Crystal record: NbMo2SiN2 (P4mm)

NbMo2SiN2 was derived from CrMo2SiN2 (P4mm; itself made from NbCrN by substitution) by replacing Cr by Ti, then replacing Ti by Nb.

How was it computed?
Structure relaxed by r2SCAN in the program VASP. Also run on that structure: the hybrid HSE06 (VASP) and RPA@r2SCAN (VASP). Relaxed separately: PBEsol (Quantum ESPRESSO).

Computing times, on virtual CPUs of a shared Intel Xeon server
Method | k-points | One run
r2SCAN (VASP) | 13×13×4 | not given
PBEsol (Quantum ESPRESSO) | 13×13×4 | 2.3 min on 2 CPUs
TM (VASP) | 13×13×4 | not given
HSE06 (VASP) | 10×10×4 | not given
RPA@r2SCAN (VASP) | n/a | not given
One run is the wall time to compute the 6-atom cell from scratch, at fixed geometry with those k-points, plus any analysis of its bands, orbitals and charges, which differs between methods. HSE06 (VASP) takes its exact exchange from every second k-point along each axis. The RPA's time for a cell covers about twenty starts of its program, on the primitive cell and several k-meshes, which count as one run.

A machine-learned potential finds that this structure, once disturbed, distorts and gains at least 72 meV per atom. The RPA's numerical error is about 5 meV per atom in a crystal with a clear gap and 15 in one without, or at times three times that, so it doesn't resolve smaller differences. HSE06 tends to make a metal's bands too wide and its moments too large, so a GGA is often nearer to measurement. The density of states is a broadened average over interpolated bands, and can be 20% or more from the value at the Fermi level itself.

Where are the atoms?
The crystal is tetragonal (P4mm). Its primitive cell in extended XYZ format, in Å:
6
Lattice="2.8816 0 0 0 2.8816 0 0 0 8.8562" pbc="T T T"
N 0 0 1.245
N 1.441 1.441 8.014
Si 1.441 1.441 5.298
Nb 0 0 3.457
Mo 1.441 1.441 1.388
Mo 0 0 7.165

What does the calculation predict?
Method | Formation energy (eV/atom) | Volume per atom (Å³) | Density of states at E_F (states/eV per atom)
r2SCAN | −0.244 | 12.26 | 0.69
HSE06 | n/a | n/a | 0.42
PBEsol | −0.333 | 11.99 | 0.73
RPA@r2SCAN | −0.134 | n/a | n/a

It has no band gap in r2SCAN, and the states at the Fermi level are mainly Mo d and Nb d. It has none in HSE06 either.

What is known of its stability?
At 0 K, the machine-learned potential PET-OMat-S finds it unstable against strain.